Relaxed structures: Nb2BGe

One point defect at a time was put into Nb2BGe: Ge-on-B antisite; Ge vacancy; Nb vacancy. The perfect cell has 32 atoms. Its lattice was held, and the atoms relaxed.

Nb2BGe (P63/mmc), relaxed in r2SCAN (VASP):
{"group": "P6_3/mmc", "cell": {"a": 3.298, "c": 12.647}, "sites": [["B", "2a", 0, 0, 0], ["Ge", "2c", "1/3", "2/3", 0.25], ["Nb", "4f", "1/3", "2/3", 0.598]]}

Nb2BGe (P63/mmc), relaxed in PBEsol (Quantum ESPRESSO):
{"group": "P6_3/mmc", "cell": {"a": 3.262, "c": 12.66}, "sites": [["B", "2a", 0, 0, 0], ["Ge", "2c", "1/3", "2/3", 0.25], ["Nb", "4f", "1/3", "2/3", 0.5976]]}

A neutral Ge-on-B antisite in Nb2BGe (P63/mmc), 32-atom cell, relaxed in r2SCAN (VASP):
{"group": "P-3m1", "cell": {"a": 6.596, "c": 12.647}, "sites": [["B", "1b", 0, 0, 0.5], ["B", "3e", 0, 0.5, 0], ["B", "3f", 0, 0.5, 0.5], ["Ge", "1a", 0, 0, 0], ["Ge", "2d", "1/3", "2/3", 0.7434], ["Ge", "6i", 0.1685, 0.3371, 0.2515], ["Nb", "2d", "1/3", "2/3", 0.0982], ["Nb", "2d", "1/3", "2/3", 0.4033], ["Nb", "6i", 0.1659, 0.3319, 0.5974], ["Nb", "6i", 0.1766, 0.3533, 0.8938]]}

A neutral Ge-on-B antisite in Nb2BGe (P63/mmc), 32-atom cell, relaxed in PBEsol (Quantum ESPRESSO):
{"group": "P-3m1", "cell": {"a": 6.524, "c": 12.66}, "sites": [["B", "1b", 0, 0, 0.5], ["B", "3e", 0, 0.5, 0], ["B", "3f", 0, 0.5, 0.5], ["Ge", "1a", 0, 0, 0], ["Ge", "2d", "1/3", "2/3", 0.743], ["Ge", "6i", 0.1687, 0.3373, 0.2515], ["Nb", "2d", "1/3", "2/3", 0.0977], ["Nb", "2d", "1/3", "2/3", 0.4038], ["Nb", "6i", 0.1659, 0.3318, 0.5971], ["Nb", "6i", 0.1767, 0.3535, 0.894]]}

A neutral Ge vacancy in Nb2BGe (P63/mmc), 32-atom cell, relaxed in r2SCAN (VASP):
{"group": "P-6m2", "cell": {"a": 6.596, "c": 12.647}, "sites": [["B", "2g", 0, 0, 0.2434], ["B", "6n", 0.0031, 0.5015, 0.2478], ["Ge", "1d", "1/3", "2/3", 0.5], ["Ge", "3j", 0.162, 0.3239, 0], ["Ge", "3k", 0.3366, 0.1683, 0.5], ["Nb", "2h", "1/3", "2/3", 0.1473], ["Nb", "2i", "2/3", "1/3", 0.3466], ["Nb", "6n", 0.1661, 0.3322, 0.3451], ["Nb", "6n", 0.3403, 0.1701, 0.1515]]}

A neutral Ge vacancy in Nb2BGe (P63/mmc), 32-atom cell, relaxed in PBEsol (Quantum ESPRESSO):
{"group": "P-6m2", "cell": {"a": 6.524, "c": 12.66}, "sites": [["B", "2h", "1/3", "2/3", 0.2432], ["B", "6n", 0.3361, 0.168, 0.2477], ["Ge", "1f", "2/3", "1/3", 0.5], ["Ge", "3j", 0.0098, 0.5049, 0], ["Ge", "3k", 0.1652, 0.3304, 0.5], ["Nb", "2g", 0, 0, 0.3457], ["Nb", "2i", "2/3", "1/3", 0.1478], ["Nb", "6n", 0.0011, 0.5006, 0.3445], ["Nb", "6n", 0.1632, 0.3263, 0.1512]]}

A neutral Nb vacancy in Nb2BGe (P63/mmc), 32-atom cell, relaxed in r2SCAN (VASP):
{"group": "P3m1", "cell": {"a": 6.596, "c": 12.647}, "sites": [["B", "1b", "1/3", "2/3", 0.5025], ["B", "1b", "1/3", "2/3", 0.9989], ["B", "3d", 0.3379, 0.1689, 0.9999], ["B", "3d", 0.3382, 0.1691, 0.5012], ["Ge", "1a", 0, 0, 0.2494], ["Ge", "1c", "2/3", "1/3", 0.7466], ["Ge", "3d", 0.0034, 0.5017, 0.2521], ["Ge", "3d", 0.1535, 0.3069, 0.7457], ["Nb", "1a", 0, 0, 0.9061], ["Nb", "1c", "2/3", "1/3", 0.0994], ["Nb", "1c", "2/3", "1/3", 0.3994], ["Nb", "3d", 0, 0.5, 0.9003], ["Nb", "3d", 0.1638, 0.3277, 0.4057], ["Nb", "3d", 0.1671, 0.3341, 0.0974], ["Nb", "3d", 0.5004, 0.0009, 0.5978]]}

A neutral Nb vacancy in Nb2BGe (P63/mmc), 32-atom cell, relaxed in PBEsol (Quantum ESPRESSO):
{"group": "P3m1", "cell": {"a": 6.524, "c": 12.66}, "sites": [["B", "1b", "1/3", "2/3", 0.5021], ["B", "1b", "1/3", "2/3", 0.9985], ["B", "3d", 0.3329, 0.1664, 0.5031], ["B", "3d", 0.3376, 0.1688, 0.9994], ["Ge", "1a", 0, 0, 0.2495], ["Ge", "1c", "2/3", "1/3", 0.7466], ["Ge", "3d", 0.0019, 0.5009, 0.2522], ["Ge", "3d", 0.1533, 0.3065, 0.7451], ["Nb", "1a", 0, 0, 0.9061], ["Nb", "1c", "2/3", "1/3", 0.0984], ["Nb", "1c", "2/3", "1/3", 0.4019], ["Nb", "3d", 0.0003, 0.5001, 0.9001], ["Nb", "3d", 0.1644, 0.3288, 0.4057], ["Nb", "3d", 0.1671, 0.3342, 0.0966], ["Nb", "3d", 0.5002, 0.0005, 0.5978]]}
